Relaxed structures: Fe2SSe

A uniaxial stress strained Fe2SSe along [100]. Positive strain is tensile. Indices refer to the conventional cell of the ordered crystal (P21/m). The atoms and the rest of the lattice relaxed, so that the only stress is the imposed one.

Fe2SSe (P21/m), spin-polarized, relaxed in PBE (VASP):
{"group": "P2_1/m", "cell": {"a": 6.043, "b": 3.29, "c": 6.57, "beta": 109.84}, "sites": [["Fe", "2e", 0.3156, 0.25, 0.9569], ["Fe", "2e", 0.3314, 0.75, 0.534], ["S", "2e", 0.4271, 0.75, 0.23], ["Se", "2e", 0.0281, 0.75, 0.7223]]}

Fe2SSe (P21/m), -1% uniaxial strain along [100], spin-polarized, relaxed in PBE (VASP):
{"group": "P2_1/m", "cell": {"a": 5.981, "b": 3.295, "c": 6.608, "beta": 109.73}, "sites": [["Fe", "2e", 0.3141, 0.25, 0.9601], ["Fe", "2e", 0.33, 0.75, 0.5312], ["S", "2e", 0.4307, 0.75, 0.2308], ["Se", "2e", 0.0266, 0.75, 0.7224]]}

Fe2SSe (P21/m), -2% uniaxial strain along [100], spin-polarized, relaxed in PBE (VASP):
{"group": "P2_1/m", "cell": {"a": 5.921, "b": 3.297, "c": 6.648, "beta": 109.64}, "sites": [["Fe", "2e", 0.313, 0.25, 0.9634], ["Fe", "2e", 0.3281, 0.75, 0.5283], ["S", "2e", 0.4347, 0.75, 0.2318], ["Se", "2e", 0.0248, 0.75, 0.7225]]}

Fe2SSe (P21/m), -3% uniaxial strain along [100], spin-polarized, relaxed in PBE (VASP):
{"group": "P2_1/m", "cell": {"a": 5.861, "b": 3.301, "c": 6.678, "beta": 109.45}, "sites": [["Fe", "2e", 0.3117, 0.25, 0.9667], ["Fe", "2e", 0.3268, 0.75, 0.5262], ["S", "2e", 0.4385, 0.75, 0.2327], ["Se", "2e", 0.0233, 0.75, 0.723]]}

Fe2SSe (P21/m), -3% uniaxial strain along [100], other dimensions held, spin-polarized, relaxed in PBE (VASP):
{"group": "P2_1/m", "cell": {"a": 5.861, "b": 3.29, "c": 6.55, "beta": 109.31}, "sites": [["Fe", "2e", 0.3114, 0.25, 0.963], ["Fe", "2e", 0.3289, 0.75, 0.5314], ["S", "2e", 0.4324, 0.75, 0.2311], ["Se", "2e", 0.0209, 0.75, 0.723]]}
